Monoclinic GaAuS3 from first principles

This crystal was modelled from InAuS3 (Cc; itself made from Au2O3 by substitution) by replacing In by Ga.

We optimised the atoms and lattice with plane-wave PBE in our DFT code, keeping the symmetry. We then ran the hybrid HSE06@PBE (GPAW) on the result. For comparison we relaxed it with the machine-learned potential PET-MAD-S 1.6+D3(BJ).

Computing times, on virtual CPUs of a shared Intel Xeon (Granite Rapids) server
Method | k-points | One run
PBE (our DFT code) | 6×6×4 | 2.2 min on 1 CPU
HSE06@PBE (GPAW) | 3×3×2 | not given
PET-MAD-S 1.6+D3(BJ) | n/a | under 1 s on 1 CPU
One run is the wall time to compute the 10-atom cell from scratch, at fixed geometry with those k-points, plus any analysis of its bands, orbitals and charges, which differs between methods.

A machine-learned potential finds that this structure, once disturbed, distorts and gains at least 118 meV per atom. The HSE06@PBE k-mesh misses a band edge, which was reached by a step of 0.27 eV along the PBE bands. The formation energy's elemental references include the S8 molecule. In PBE, the conduction edge lies off the points of symmetry and was only roughly located, which at times puts the electron mass 10% or more off.

Band gap (eV): PBE gives 0.40, HSE06@PBE gives 1.15
Formation energy (eV/atom): PBE gives −0.189, PET-MAD-S 1.6+D3(BJ) gives −0.342
Volume per atom (Å³): PBE gives 21.10, PET-MAD-S 1.6+D3(BJ) gives 19.76
Harmonic-mean electron mass (m_e): PBE gives 0.506

In PBE the gap is indirect; the valence edge is mainly S p; the conduction edge is mainly S p and Au d.

At 0 K, PET-MAD-S 1.6+D3(BJ) finds it unstable, with imaginary vibration at the zone centre (down to 72i cm⁻¹).

The crystal is monoclinic (C2/c). Its primitive cell in extended XYZ format, in Å:
10
Lattice="-5.8345 1.0191 2.5759 5.8345 1.0191 2.5759 0 5.1459 -4.7401" pbc="T T T"
S 1.528 0.908 1.572
S -1.528 3.481 -0.798
S 4.495 5.319 -1.641
S -1.528 2.011 2.256
S 1.528 4.584 -0.114
S -4.495 2.746 0.729
Ga -0.268 5.319 -1.641
Ga 0.268 2.746 0.729
Au 2.917 1.969 3.202
Au -2.917 4.542 0.832